MnRh3Al2 (P4/mmm)

MnRh3Al2 was modelled from MnCo3Al2 (P4/mmm) by replacing Co by Ru, then replacing Ru by Rh.

PBEsol: plane-wave DFT (VASP), gave the structure
MACE-MPA-0: machine-learned potential, relaxed for itself

Computing times, on virtual CPUs of a shared Intel Xeon server
Method | k-points | One run
PBEsol (VASP) | 12×12×4 | not given
MACE-MPA-0 | n/a | under 1 s on 1 CPU
PBEsol+DMFT (w2dynamics) | 18×18×6 | 11 min on 8 CPUs
One run is the wall time to compute the 6-atom cell from scratch, at fixed geometry with those k-points, plus any analysis of its bands, orbitals and charges, which differs between methods. DMFT's k-points and times are for primitive cells, which can have fewer atoms, and one run covers its bands and all the iterations of its loop.

In a related crystal, the magnetocrystalline anisotropy (positive for an easy axis) still moved with levels on about a quarter more k-points along each axis than its usual fine mesh. The formation energy's elemental references include antiferromagnetic fcc Mn. The anisotropy is the energy with the spins across an axis, as a mean over such directions, less that with them along it. Here that axis is the crystal's main axis of symmetry. It is the spin-orbit part alone, with no dipolar or shape energy, for a perfectly ordered crystal at 0 K, from the magnetic force theorem on a finer k-mesh than the one listed (in the first method, 22×22×7). In tests on 17 metals, PBEsol gave the measured sign for 16, but came within a factor of two for only 10. Bulk MnRh3Al2 was computed with parallel spins. At its relaxed geometry under PBEsol, the lower of two antiparallel starts ends about 45 meV per magnetic atom lower, so the moment, gap and stability given are not the ground state's.

Tetragonal, P4/mmm (No. 123), with a = 2.985 Å, c = 8.946 Å
Al 2g (0, 0, 0.331)
Mn 1a (0, 0, 0)
Rh 1d (1/2, 1/2, 1/2), 2h (1/2, 1/2, 0.172)

Method | Formation energy (eV/atom) | Spin moment per atom (μB) | Volume per atom (Å³) | Magnetocrystalline anisotropy (positive for an easy axis), in meV/atom
PBEsol | −0.775 | 0.74 | 13.28 | 0.020
MACE-MPA-0 | −0.826 | n/a | 13.73 | n/a

It has no band gap in PBEsol, and the states at the Fermi level are mainly Rh d and Mn d. Dynamical mean-field theory (PBEsol+DMFT in w2dynamics; U = 6 eV and J = 0.76 eV on Mn d; U = 4.5 eV and J = 0.67 eV on Rh d) describes the paramagnet at 600 K. Such results depend on U and J. The paramagnet is a bad metal, in which d electrons of Mn scatter too strongly to form quasiparticles, so it has no mass enhancement. It has unscreened d moments of up to 3.9 μB.

At 0 K, PBEsol finds no imaginary vibration at the zone centre.